Crystal record: Cd2Zn2STe3 (Amm2)

The starting structure is that of CdTe (F-43m), with 1/2 of the Cd replaced by Zn and 1/4 of the Te replaced by S in one ordered arrangement.

We optimised the atoms and lattice with plane-wave HSE06 in our DFT code, keeping the symmetry. For comparison we relaxed it with r2SCAN (our DFT code), r2SCAN+SOC (our DFT code) and the machine-learned potential PET-MAD-S 1.6.

Computing times, on virtual CPUs of a shared AMD EPYC server
Method | k-points | One run
HSE06 (our DFT code) | 5×3×3 | 71 s on 2 CPUs
r2SCAN (our DFT code) | 6×4×4 | 80 s on 1 CPU
r2SCAN+SOC (our DFT code) | 6×4×4 | 3.7 min on 6 CPUs
RS-DDH (VASP) | 3×2×2 | not given
PET-MAD-S 1.6 | n/a | under 1 s on 1 CPU
One run is the wall time to compute the 8-atom cell from scratch, at fixed geometry with those k-points, plus any analysis of its bands, orbitals and charges, which differs between methods. One run of RS-DDH (VASP) leaves out the run for its permittivity. Semilocal runs correct the energies, forces and stresses of HSE06 (our DFT code) for a coarse k-mesh, and a single run's time leaves them out.

The formation energy's elemental references include the S8 molecule.

The crystal is orthorhombic (Amm2). Its primitive cell in extended XYZ format, in Å:
8
Lattice="4.3784 0 0 0 4.338 6.22 0 -4.338 6.22" pbc="T T T"
S 0 0 4.552
Zn 0 1.996 3.197
Zn 0 -1.996 3.197
Cd 2.189 0 12.437
Cd 2.189 0 6.033
Te 2.189 2.151 7.911
Te 0 0 10.744
Te 2.189 -2.151 7.911

Zn has 1 S at 2.41 and 3 Te at 2.66 to 2.69 Å.

At 0 K, HSE06 finds no imaginary vibration at the zone centre.

Property | HSE06 | r2SCAN | r2SCAN+SOC | PET-MAD-S 1.6
Band gap (eV) | 1.18 | 0.76 | 0.54 | n/a
Formation energy (eV/atom) | −0.624 | −0.596 | −0.590 | −0.620
Volume per atom (Å³) | 29.54 | 29.27 | 29.27 | 29.20
Bulk modulus (GPa) | n/a | n/a | n/a | 46
Harmonic-mean electron mass (m_e) | n/a | 0.123 | n/a | n/a
Harmonic-mean hole mass (m_e) | n/a | 0.24 | n/a | n/a

In HSE06 the gap is direct. LDA in the program GPAW disagrees on the band gap, giving 0.10 eV. AK13 in the program VASP disagrees on the harmonic-mean electron mass, giving 0.227 m_e.